Tetragonal BaEu4Ca from first principles

BaEu4Ca was derived from BaSr4Ca (P4/mmm) by replacing Sr by Eu.

We optimised the atoms and lattice with plane-wave PBEsol, keeping the symmetry. For comparison we relaxed it with the machine-learned potential SevenNet-0 and r2SCAN.

Computing times, on virtual CPUs of a shared AMD EPYC server
Method | k-points | One run
PBEsol | 8×8×3 | 94 s on 1 CPU
r2SCAN | 8×8×3 | 2.2 min on 2 CPUs
SevenNet-0 | n/a | under 1 s on 1 CPU
One run is the wall time to compute the 6-atom cell from scratch, at fixed geometry with those k-points, plus any analysis of its bands, orbitals and charges, which differs between methods.

The cell's proportions changed by 44% as it relaxed. PBEsol: Without U the 4f levels lie too near the Fermi level. r2SCAN: Without U the 4f levels lie too near the Fermi level. Bulk BaEu4Ca was computed with parallel spins. At its relaxed geometry under PBEsol, the lower of two antiparallel starts ends within 15 meV per magnetic atom, so the true order is left open.

data_BaEu4Ca
_symmetry_space_group_name_H-M 'P4/mmm'
_symmetry_Int_Tables_number 123
_cell_length_a 3.906
_cell_length_b 3.906
_cell_length_c 16.294
_cell_angle_alpha 90
_cell_angle_beta 90
_cell_angle_gamma 90
loop_
_atom_site_label
_atom_site_fract_x
_atom_site_fract_y
_atom_site_fract_z
Ca1 0.5 0.5 0.5
Eu1 0 0 0.3383
Eu2 0.5 0.5 0.1858
Ba1 0 0 0

Formation energy (eV/atom): PBEsol gives 0.017, SevenNet-0 gives −0.003, r2SCAN gives −0.007
Spin moment per atom (μB): PBEsol gives 5.09, r2SCAN gives 5.35
Volume per atom (Å³): PBEsol gives 41.43, SevenNet-0 gives 46.94, r2SCAN gives 47.12
Bulk modulus (GPa): PBEsol gives 15, SevenNet-0 gives 13, r2SCAN gives 13

It has no band gap in PBEsol, and the states at the Fermi level are mainly Eu f and Eu d. The hybrid HSE06 in a DFT program has no result, as it relaxes the crystal to another structure. The hybrid HSEsol in a DFT program has no result, as it relaxes the crystal to another structure.

At 0 K, PBEsol finds no imaginary vibration at the zone centre.